Computed properties of Al8PAs4Sb3 (R3m)

Al8PAs4Sb3 was derived from Ga8PAs4Sb3 (R3m; itself made from GaAs by substitution) by replacing Ga by Al.

r2SCAN: meta-GGA DFT (VASP), gave the structure
HSE06: hybrid DFT (VASP), at the r2SCAN geometry
PBEsol: plane-wave DFT (VASP), relaxed for itself

Computing times, on virtual CPUs of a shared Intel Xeon server
Method | k-points | One run
r2SCAN (VASP) | 8×8×8 | 5.2 min on 8 CPUs
PBEsol (VASP) | 8×8×8 | 2.9 min on 4 CPUs
mBEEF (VASP) | 8×8×8 | 4.5 min on 6 CPUs
HSE06 (VASP) | 4×4×4 | 14 min on 16 CPUs
One run is the wall time to compute the 16-atom cell from scratch, at fixed geometry with those k-points, plus any analysis of its bands, orbitals and charges, which differs between methods.

Spin-orbit coupling is left out of the properties listed below, though the crystal holds Sb. The formation energy's elemental references include orthorhombic P.

The crystal is trigonal (R3m). Its primitive cell in POSCAR format:
Al8PAs4Sb3
1.0
-4.1273 0 0
2.0636 -3.5743 0
2.0636 1.1914 27.0511
P Al As Sb
1 8 4 3
Direct
0.8195 0.9098 0.7293
0.9958 0.9979 0.9938
0.7422 0.3711 0.1133
0.4998 0.7499 0.2498
0.246 0.123 0.369
0.0036 0.5018 0.5054
0.7611 0.8805 0.6416
0.5031 0.2515 0.7546
0.2495 0.6247 0.8742
0.0566 0.0283 0.0848
0.5605 0.7802 0.3407
0.5638 0.2819 0.8456
0.3102 0.6551 0.9652
0.8078 0.4039 0.2118
0.3117 0.1558 0.4675
0.069 0.5345 0.6035

Band gap (eV): r2SCAN gives 0.78, HSE06 gives 1.11, PBEsol gives 0.41
Formation energy (eV/atom): r2SCAN gives −0.453, PBEsol gives −0.285
Volume per atom (Å³): r2SCAN gives 24.94, PBEsol gives 24.89
Harmonic-mean electron mass (m_e): r2SCAN gives 0.354

In r2SCAN the valence edge is mainly Sb p.

At 0 K, the machine-learned potential PET-MAD-S 1.6 finds no imaginary vibration in a supercell of 64 atoms.